Crystal record: As9SeS5 (Cm)

As9SeS5 was built from As3Se2 (R-3m) by replacing 83.3% of the Se by S in an ordered pattern.

VASP relaxed the cell in rev-vdW-DF2, with PBE PAW potentials (S, As, Se), a 370 eV cutoff, Gaussian smearing of 0.1 eV.

Computing times, on virtual CPUs of a shared Intel Xeon server
Method | k-points | One run
rev-vdW-DF2 (VASP) | 6×6×3 | 2.5 min on 2 CPUs
One run is the wall time to compute the 15-atom cell from scratch, at fixed geometry with those k-points, plus any analysis of its bands, orbitals and charges, which differs between methods.

The formation energy's elemental references include the S8 molecule. The density of states is a broadened average over interpolated bands, and can be 20% or more from the value at the Fermi level itself. The k-mesh alone changes the proportions of a cell here by 7.7%, so axial ratios and single lattice constants are uncertain by about that much. The k-mesh alone can make changes of about 3% in the density of states, so its trend here is hardly resolved.

The crystal is monoclinic, Cm (No. 8), with a = 6.387 Å, b = 11.082 Å, c = 9.202 Å, β = 107.0°. Its sites are As 4b (0.172, 0.1727, 0.006), 2a (0.657, 0, 0.975), 2a (0.878, 0, 0.583), 4b (0.367, 0.1669, 0.582), 2a (0.468, 0, 0.428), 4b (0.467, 0.3332, 0.427); S 4b (0.061, 0.3291, 0.162), 4b (0.259, 0.3368, 0.827), 2a (0.269, 0, 0.823); Se 2a (0.078, 0, 0.182).

Method | Formation energy (eV/atom) | Volume per atom (Å³) | Density of states within 0.4 eV of E_F (states/eV per atom)
rev-vdW-DF2 | −0.077 | 20.77 | 0.40

It has no band gap in rev-vdW-DF2, and the states at the Fermi level are mainly S p and As p. r2SCAN+D3(BJ) in the program VASP has no result, as its relaxation didn't settle in 14 steps.